Relaxed structures: NaSbO3

One point defect at a time was put into NaSbO3: Na vacancy; Sb vacancy. The perfect cell has 40 atoms. Its lattice was held, and the atoms relaxed.

A neutral Na vacancy in NaSbO3 (R-3), 40-atom cell, spin-polarized, relaxed in PBEsol (VASP):
{"group": "R3", "cell": {"a": 10.67, "c": 16.021}, "sites": [["Na", "3a", 0, 0, 0.8611], ["Na", "9b", 0.0008, 0.5001, 0.1391], ["Na", "9b", 0.0171, 0.5069, 0.8589], ["O", "9b", 0.0036, 0.1984, 0.0718], ["O", "9b", 0.0066, 0.6939, 0.0707], ["O", "9b", 0.023, 0.1608, 0.7369], ["O", "9b", 0.0242, 0.8521, 0.5958], ["O", "9b", 0.029, 0.3555, 0.5956], ["O", "9b", 0.1449, 0.671, 0.5968], ["O", "9b", 0.1643, 0.1402, 0.2643], ["O", "9b", 0.1704, 0.0247, 0.4036], ["Sb", "3a", 0, 0, 0.3372], ["Sb", "3a", 0, 0, 0.6596], ["Sb", "9b", 0.0006, 0.5019, 0.3391], ["Sb", "9b", 0.001, 0.4987, 0.6618]]}

A neutral Sb vacancy in NaSbO3 (R-3), 40-atom cell, spin-polarized, relaxed in PBEsol (VASP):
{"group": "R3", "cell": {"a": 10.67, "c": 16.021}, "sites": [["Na", "3a", 0, 0, 0.1515], ["Na", "3a", 0, 0, 0.8599], ["Na", "9b", 0.0015, 0.4954, 0.8646], ["Na", "9b", 0.1623, 0.8232, 0.4734], ["O", "9b", 0.0045, 0.694, 0.0691], ["O", "9b", 0.0051, 0.194, 0.0716], ["O", "9b", 0.0226, 0.1607, 0.737], ["O", "9b", 0.0266, 0.8549, 0.5954], ["O", "9b", 0.0342, 0.3598, 0.5945], ["O", "9b", 0.1454, 0.6717, 0.5954], ["O", "9b", 0.1547, 0.4585, 0.0786], ["O", "9b", 0.1728, 0.141, 0.2528], ["Sb", "3a", 0, 0, 0.6599], ["Sb", "9b", 0.0014, 0.5009, 0.3386], ["Sb", "9b", 0.1675, 0.8316, 0.9923]]}
